Relaxed structures: Hf3NbN4

In Hf3NbN4, one N atom in 16 (next to 6 Hf) was replaced by O or S. All runs used one cell of 32 atoms, in which the atoms and the lattice relaxed.

Hf3NbN4 (Pm-3m), relaxed in PBEsol (VASP):
{"group": "Pm-3m", "cell": {"a": 4.464}, "sites": [["Hf", "3c", 0, 0.5, 0.5], ["N", "1b", 0.5, 0.5, 0.5], ["N", "3d", 0, 0, 0.5], ["Nb", "1a", 0, 0, 0]]}

O substituting for N (next to 6 Hf) in Hf3NbN4 (Pm-3m), 1 in 16, relaxed in PBEsol (VASP):
{"group": "Im-3m", "cell": {"a": 8.928}, "sites": [["Hf", "12d", 0, 0.25, 0.5], ["Hf", "12e", 0, 0, 0.2574], ["N", "6b", 0, 0, 0.5], ["N", "24h", 0, 0.2492, 0.2492], ["Nb", "8c", 0.25, 0.25, 0.25], ["O", "2a", 0, 0, 0]]}

S substituting for N (next to 6 Hf) in Hf3NbN4 (Pm-3m), 1 in 16, relaxed in PBEsol (VASP):
{"group": "Im-3m", "cell": {"a": 9.015}, "sites": [["Hf", "12d", 0, 0.25, 0.5], ["Hf", "12e", 0, 0, 0.2655], ["N", "6b", 0, 0, 0.5], ["N", "24h", 0, 0.251, 0.251], ["Nb", "8c", 0.25, 0.25, 0.25], ["S", "2a", 0, 0, 0]]}
